Relaxed structures: Hf2TaNbC4

Shear strain was applied to Hf2TaNbC4 between [010] and [100]. The strain is the decrease of the right angle between them, in hundredths of a radian. Indices refer to the conventional cell of the ordered crystal (C2/m). On the hexagonal axes of the simpler crystal in which Nb and Ta aren't told apart, [010] is of the type <11-20>. Only the atoms relaxed in the strained cells.

Hf2TaNbC4 (C2/m), +1.12% shear strain between [010] and [100], relaxed in r2SCAN:
{"group": "P-1", "cell": {"a": 3.213, "b": 5.568, "c": 10.67, "alpha": 94.97, "beta": 98.02, "gamma": 90.06}, "sites": [["C", "2i", 0.0648, 0.1899, 0.1294], ["C", "2i", 0.185, 0.5597, 0.3704], ["C", "2i", 0.3143, 0.9361, 0.6287], ["C", "2i", 0.4356, 0.3134, 0.8711], ["Hf", "1c", 0, 0.5, 0], ["Hf", "1d", 0.5, 0, 0], ["Hf", "2i", 0.2501, 0.2496, 0.5003], ["Nb", "2i", 0.125, 0.8753, 0.25], ["Ta", "2i", 0.375, 0.6251, 0.75]]}

Hf2TaNbC4 (C2/m), +1.12% shear strain between [010] and [100], relaxed in PBE:
{"group": "P-1", "cell": {"a": 3.22, "b": 5.579, "c": 10.695, "alpha": 94.97, "beta": 98.02, "gamma": 90.06}, "sites": [["C", "2i", 0.0649, 0.1896, 0.1295], ["C", "2i", 0.185, 0.56, 0.3703], ["C", "2i", 0.3144, 0.9365, 0.6289], ["C", "2i", 0.4355, 0.3131, 0.8709], ["Hf", "1c", 0, 0.5, 0], ["Hf", "1d", 0.5, 0, 0], ["Hf", "2i", 0.2501, 0.2496, 0.5004], ["Nb", "2i", 0.125, 0.8753, 0.25], ["Ta", "2i", 0.375, 0.6251, 0.75]]}

Hf2TaNbC4 (C2/m), +2.25% shear strain between [010] and [100], relaxed in r2SCAN:
{"group": "P-1", "cell": {"a": 3.213, "b": 5.568, "c": 10.653, "alpha": 94.97, "beta": 97.38, "gamma": 90.11}, "sites": [["C", "2i", 0.065, 0.1899, 0.1294], ["C", "2i", 0.1848, 0.5597, 0.3704], ["C", "2i", 0.3143, 0.9361, 0.6287], ["C", "2i", 0.4356, 0.3134, 0.8711], ["Hf", "1c", 0, 0.5, 0], ["Hf", "1d", 0.5, 0, 0], ["Hf", "2i", 0.25, 0.2496, 0.5003], ["Nb", "2i", 0.1251, 0.8753, 0.25], ["Ta", "2i", 0.375, 0.6251, 0.75]]}

Hf2TaNbC4 (C2/m), +2.25% shear strain between [010] and [100], relaxed in PBE:
{"group": "P-1", "cell": {"a": 3.22, "b": 5.579, "c": 10.678, "alpha": 94.97, "beta": 97.38, "gamma": 90.11}, "sites": [["C", "2i", 0.0651, 0.1897, 0.1295], ["C", "2i", 0.1848, 0.56, 0.3703], ["C", "2i", 0.3144, 0.9365, 0.6289], ["C", "2i", 0.4355, 0.3131, 0.8709], ["Hf", "1c", 0, 0.5, 0], ["Hf", "1d", 0.5, 0, 0], ["Hf", "2i", 0.2501, 0.2496, 0.5004], ["Nb", "2i", 0.1251, 0.8753, 0.25], ["Ta", "2i", 0.375, 0.6251, 0.75]]}

Hf2TaNbC4 (C2/m), +3.38% shear strain between [010] and [100], relaxed in r2SCAN:
{"group": "P-1", "cell": {"a": 3.214, "b": 5.568, "c": 10.636, "alpha": 94.97, "beta": 96.75, "gamma": 90.17}, "sites": [["C", "2i", 0.0651, 0.1899, 0.1294], ["C", "2i", 0.1847, 0.5596, 0.3704], ["C", "2i", 0.3142, 0.9361, 0.6287], ["C", "2i", 0.4356, 0.3134, 0.8711], ["Hf", "1c", 0, 0.5, 0], ["Hf", "1d", 0.5, 0, 0], ["Hf", "2i", 0.2499, 0.2496, 0.5003], ["Nb", "2i", 0.1251, 0.8753, 0.25], ["Ta", "2i", 0.375, 0.6251, 0.75]]}

Hf2TaNbC4 (C2/m), +3.38% shear strain between [010] and [100], relaxed in PBE:
{"group": "P-1", "cell": {"a": 3.22, "b": 5.579, "c": 10.661, "alpha": 94.97, "beta": 96.75, "gamma": 90.17}, "sites": [["C", "2i", 0.0652, 0.1897, 0.1295], ["C", "2i", 0.1846, 0.56, 0.3703], ["C", "2i", 0.3143, 0.9365, 0.6289], ["C", "2i", 0.4355, 0.3131, 0.8709], ["Hf", "1c", 0, 0.5, 0], ["Hf", "1d", 0.5, 0, 0], ["Hf", "2i", 0.25, 0.2496, 0.5004], ["Nb", "2i", 0.1251, 0.8753, 0.25], ["Ta", "2i", 0.375, 0.6251, 0.75]]}
